Crystal record: CH6F6N3Bi (R-3m)

CH6F6N3Bi was derived from CH6F6N3P (R-3m) by replacing P by Bi.

Structure relaxed by HSE06+D3 in the program VASP. Relaxed separately: r2SCAN+D3(BJ) (our DFT code) and r2SCAN+D4 (our DFT code).

Computing times, on virtual CPUs of a shared AMD EPYC server
Method | k-points | One run
HSE06+D3 (VASP) | 2×2×2 | not given
r2SCAN+D3(BJ) (our DFT code) | 5×5×5 | 80 s on 1 CPU
r2SCAN+D4 (our DFT code) | 5×5×5 | 50 s on 1 CPU
MS-B86bl (VASP) | 5×5×5 | not given
HISS (our DFT code) | 3×3×3 | 64 s on 2 CPUs
One run is the wall time to compute the 34-atom cell from scratch, at fixed geometry with those k-points, plus any analysis of its bands, orbitals and charges, which differs between methods. Semilocal runs correct the energies, forces and stresses of HSE06+D3 (VASP) for a coarse k-mesh, and a single run's time leaves them out.

Spin-orbit coupling is left out of the properties listed below, though the crystal holds Bi. The formation energy's elemental references include diamond-cubic C. HSE06+D3 (VASP): In tests on layered crystals, this functional mostly had a layer's own lattice within 1%, but put the layers 2 to 3% too far apart. The HSE06+D3 k-mesh is coarse, which can put its gap about 0.05 eV off.

data_CH6F6N3Bi
_symmetry_space_group_name_H-M 'R-3m'
_symmetry_Int_Tables_number 166
_cell_length_a 8.706
_cell_length_b 8.706
_cell_length_c 16.529
_cell_angle_alpha 90
_cell_angle_beta 90
_cell_angle_gamma 120
loop_
_atom_site_label
_atom_site_fract_x
_atom_site_fract_y
_atom_site_fract_z
H1 0.2433 0.0219 0.2464
C1 0 0 0.2462
N1 0.1759 0.088 0.2462
F1 0.1082 0.2163 0.0696
F2 0.1083 0.2166 0.4303
Bi1 0 0 0
Bi2 0 0 0.5

Property | Method and value
Band gap (eV) | HSE06+D3 gives 2.38, r2SCAN+D3(BJ) gives 1.14, r2SCAN+D4 gives 1.15
Formation energy (eV/atom) | r2SCAN+D3(BJ) gives −1.172, r2SCAN+D4 gives −1.173
Volume per atom (Å³) | HSE06+D3 gives 10.64, r2SCAN+D3(BJ) gives 10.22, r2SCAN+D4 gives 10.28

In HSE06+D3 the gap is indirect; the valence edge is mainly N p; the conduction edge is mainly F p and Bi s. rVV10 in our DFT code disagrees on the band gap, giving 0.10 eV. The hybrid HISS in our DFT code disagrees on the band gap, giving 3.12 eV.

At 0 K, rVV10 in our DFT code finds no imaginary vibration at the zone centre.